Relaxed structures: CaCd2P2

In CaCd2P2, every Ca atom was replaced by Mg, Sr or Eu. Each began in the structure of CaCd2P2, and the atoms and the lattice relaxed within its symmetry.

CaCd2P2 (P-3m1), relaxed in PBEsol+D3(BJ) (SIESTA):
{"group": "P-3m1", "cell": {"a": 4.215, "c": 6.805}, "sites": [["Ca", "1a", 0, 0, 0], ["Cd", "2d", "1/3", "2/3", 0.638], ["P", "2d", "1/3", "2/3", 0.2342]]}

MgCd2P2 (P-3m1), relaxed in PBEsol (VASP):
{"group": "P-3m1", "cell": {"a": 4.157, "c": 6.72}, "sites": [["Cd", "2d", "1/3", "2/3", 0.6351], ["Mg", "1a", 0, 0, 0], ["P", "2d", "1/3", "2/3", 0.2167]]}

SrCd2P2 (P-3m1), relaxed in PBEsol+D3(BJ) (SIESTA):
{"group": "P-3m1", "cell": {"a": 4.276, "c": 7.069}, "sites": [["Cd", "2d", "1/3", "2/3", 0.635], ["P", "2d", "1/3", "2/3", 0.2489], ["Sr", "1a", 0, 0, 0]]}

EuCd2P2 (P-3m1), spin-polarized, relaxed in PBEsol (VASP):
{"group": "P-3m1", "cell": {"a": 4.287, "c": 6.919}, "sites": [["Cd", "2d", "1/3", "2/3", 0.6396], ["Eu", "1a", 0, 0, 0], ["P", "2d", "1/3", "2/3", 0.2404]]}
